Relaxed structures: CoIn8

In CoIn8, every In atom was replaced by Zn or Pb. Each began in the structure of CoIn8, and the atoms and the lattice relaxed within its symmetry.

CoIn8 (P-62m), relaxed in PBEsol (VASP):
{"group": "P-62m", "cell": {"a": 7.797, "c": 3.898}, "sites": [["Co", "1a", 0, 0, 0], ["In", "2d", "1/3", "2/3", 0.5], ["In", "3f", 0, 0.358, 0], ["In", "3g", 0, 0.7624, 0.5]]}

CoIn8 (P-62m), relaxed in vdW-DF3-opt2 (Quantum ESPRESSO):
{"group": "P-62m", "cell": {"a": 7.878, "c": 3.935}, "sites": [["Co", "1a", 0, 0, 0], ["In", "2d", "1/3", "2/3", 0.5], ["In", "3f", 0, 0.3576, 0], ["In", "3g", 0, 0.7635, 0.5]]}

CoPb8 (P-62m), relaxed in vdW-DF3-opt2 (Quantum ESPRESSO):
{"group": "P-62m", "cell": {"a": 8.957, "c": 3.605}, "sites": [["Co", "1a", 0, 0, 0], ["Pb", "2d", "1/3", "2/3", 0.5], ["Pb", "3f", 0, 0.3633, 0], ["Pb", "3g", 0, 0.7701, 0.5]]}

CoPb8 (P-62m), held on the lattice of CoIn8, relaxed in PBEsol (VASP):
{"group": "P-62m", "cell": {"a": 7.797, "c": 3.898}, "sites": [["Co", "1a", 0, 0, 0], ["Pb", "2d", "1/3", "2/3", 0.5], ["Pb", "3f", 0, 0.3692, 0], ["Pb", "3g", 0, 0.7641, 0.5]]}
